Relaxed structures: Ga3PSb2

Films of Ga3PSb2 with (11-20) faces were cut to different thicknesses. Each has the bulk's composition, and bare surfaces. Indices refer to the conventional cell of the ordered crystal (P3m1). On the cubic axes of the simpler crystal in which P and Sb aren't told apart, (11-20) is of the type {110}. The in-plane lattice was held at the bulk's, and all atoms relaxed.

Ga3PSb2 (P3m1), relaxed in PBEsol (VASP):
{"group": "P3m1", "cell": {"a": 4.168, "c": 10.227}, "sites": [["Ga", "1a", 0, 0, 0.3141], ["Ga", "1b", "1/3", "2/3", 0.0185], ["Ga", "1c", "2/3", "1/3", 0.6655], ["P", "1a", 0, 0, 0.0839], ["Sb", "1b", "1/3", "2/3", 0.7593], ["Sb", "1c", "2/3", "1/3", 0.4086]]}

The (11-20) surface of Ga3PSb2 (P3m1), 4.2 Å film, relaxed in PBEsol (VASP):
12
Lattice="10.2272 0 0 0 7.2194 0 0 0 15.0842" pbc="T T F"
Sb 5.888 0.946 6.077
Sb 2.375 3.487 6.105
P 9.228 5.826 6.577
Ga 3.535 1.382 7.204
Ga 0.043 3.856 7.286
Ga 7.055 6.162 7.332
Ga 0.043 0.247 7.798
Ga 7.055 2.553 7.752
Ga 3.535 4.991 7.88
P 9.228 2.216 8.507
Sb 5.888 4.555 9.008
Sb 2.375 7.096 8.979

The (11-20) surface of Ga3PSb2 (P3m1), 6.3 Å film, relaxed in PBEsol (VASP):
18
Lattice="10.2272 0 0 0 7.2194 0 0 0 17.1684" pbc="T T F"
Sb 6.133 1.291 6.138
Sb 2.431 3.676 6.121
P 9.373 5.955 6.519
Ga 3.572 1.407 6.814
Ga 7.09 6.193 6.899
Ga 10.183 3.796 7.031
Ga 6.868 2.141 8.584
P 9.268 2.221 8.584
Ga 3.152 4.493 8.584
Sb 5.841 4.597 8.584
Ga 9.952 7.049 8.584
Sb 2.408 7.057 8.584
Ga 10.183 3.796 10.138
Ga 7.09 6.193 10.269
Ga 3.572 1.407 10.355
P 9.373 5.955 10.649
Sb 6.133 1.291 11.031
Sb 2.431 3.676 11.048

The (11-20) surface of Ga3PSb2 (P3m1), 8.3 Å film, relaxed in PBEsol (VASP):
24
Lattice="10.2272 0 0 0 7.2194 0 0 0 19.2526" pbc="T T F"
Sb 6.103 1.264 6.043
Sb 2.41 3.663 6.055
P 9.414 5.97 6.613
Ga 3.584 1.46 6.878
Ga 7.141 6.265 6.981
Ga 0.022 3.828 7.192
Ga 6.891 2.242 8.401
Ga 3.298 4.641 8.368
Sb 5.933 4.68 8.64
Sb 2.429 7.119 8.647
Ga 9.99 7.133 8.601
P 9.263 2.27 8.668
Sb 5.933 1.071 10.612
Sb 2.429 3.51 10.606
P 9.263 5.879 10.584
Ga 9.99 3.523 10.652
Ga 3.298 1.031 10.884
Ga 6.891 5.852 10.852
Ga 0.022 0.218 12.061
Ga 7.141 2.655 12.271
Ga 3.584 5.07 12.375
P 9.414 2.36 12.639
Sb 2.41 0.053 13.198
Sb 6.103 4.874 13.209
